Relaxed structures: CrCo4Ga3

The amount of Sn in CrCo4Ga3 was varied, by putting it in place of one Ga atom (14-fold site) in cells of 32 and 16 atoms. In each cell the atoms and the lattice relaxed.

Sn substituting for Ga (14-fold site) in CrCo4Ga3 (P4/mmm), 8.33% Sn, spin-polarized, relaxed in PBEsol:
{"group": "I4mm", "cell": {"a": 5.706, "c": 22.798}, "sites": [["Co", "8c", 0.2428, 0.2428, 0.5576], ["Co", "8c", 0.2455, 0.2455, 0.6895], ["Co", "8c", 0.249, 0.249, 0.9393], ["Co", "8c", 0.2496, 0.2496, 0.3136], ["Cr", "2a", 0, 0, 0.4972], ["Cr", "2a", 0, 0, 0.9986], ["Cr", "4b", 0, 0.5, 0.4986], ["Ga", "2a", 0, 0, 0.2519], ["Ga", "2a", 0, 0, 0.3772], ["Ga", "2a", 0, 0, 0.6237], ["Ga", "2a", 0, 0, 0.7524], ["Ga", "2a", 0, 0, 0.8768], ["Ga", "4b", 0, 0.5, 0.1229], ["Ga", "4b", 0, 0.5, 0.2512], ["Ga", "4b", 0, 0.5, 0.377], ["Sn", "2a", 0, 0, 0.1229]]}

Sn substituting for Ga (14-fold site) in CrCo4Ga3 (P4/mmm), 8.33% Sn, spin-polarized, relaxed in r2SCAN:
{"group": "I4mm", "cell": {"a": 5.734, "c": 23.013}, "sites": [["Co", "8c", 0.2438, 0.2438, 0.559], ["Co", "8c", 0.2454, 0.2454, 0.6899], ["Co", "8c", 0.2493, 0.2493, 0.9379], ["Co", "8c", 0.2496, 0.2496, 0.3129], ["Cr", "2a", 0, 0, 0.498], ["Cr", "2a", 0, 0, 0.9988], ["Cr", "4b", 0, 0.5, 0.499], ["Ga", "2a", 0, 0, 0.2515], ["Ga", "2a", 0, 0, 0.3771], ["Ga", "2a", 0, 0, 0.624], ["Ga", "2a", 0, 0, 0.7519], ["Ga", "2a", 0, 0, 0.8766], ["Ga", "4b", 0, 0.5, 0.1234], ["Ga", "4b", 0, 0.5, 0.2506], ["Ga", "4b", 0, 0.5, 0.3768], ["Sn", "2a", 0, 0, 0.1237]]}

Sn substituting for Ga (14-fold site) in CrCo4Ga3 (P4/mmm), 16.7% Sn, spin-polarized, relaxed in PBEsol:
16
Lattice="-2.8695 2.8695 0 -2.8695 -2.8695 0 2.8695 0 11.4737" pbc="T T T"
Co -1.435 -1.435 1.27
Co -1.435 1.435 1.27
Ga -2.87 0 2.818
Sn 0 0 2.835
Co -1.435 -1.435 4.403
Co -1.435 1.435 4.403
Ga -2.87 0 5.791
Ga 0 0 5.829
Co -1.435 -1.435 7.214
Co -1.435 1.435 7.214
Ga -2.87 0 8.647
Ga 0 0 8.657
Co -1.435 -1.435 10.059
Co -1.435 1.435 10.059
Cr -2.87 0 11.385
Cr 0 0 11.409

Sn substituting for Ga (14-fold site) in CrCo4Ga3 (P4/mmm), 16.7% Sn, spin-polarized, relaxed in r2SCAN:
16
Lattice="-2.8862 2.8862 0 -2.8862 -2.8862 0 2.8862 0 11.5437" pbc="T T T"
Co -1.443 -1.443 1.311
Co -1.443 1.443 1.311
Ga -2.886 0 2.843
Sn 0 0 2.864
Co -1.443 -1.443 4.428
Co -1.443 1.443 4.428
Ga -2.886 0 5.826
Ga 0 0 5.865
Co -1.443 -1.443 7.242
Co -1.443 1.443 7.242
Ga -2.886 0 8.69
Ga 0 0 8.7
Co -1.443 -1.443 10.1
Co -1.443 1.443 10.1
Cr -2.886 0 11.463
Cr 0 0 11.481
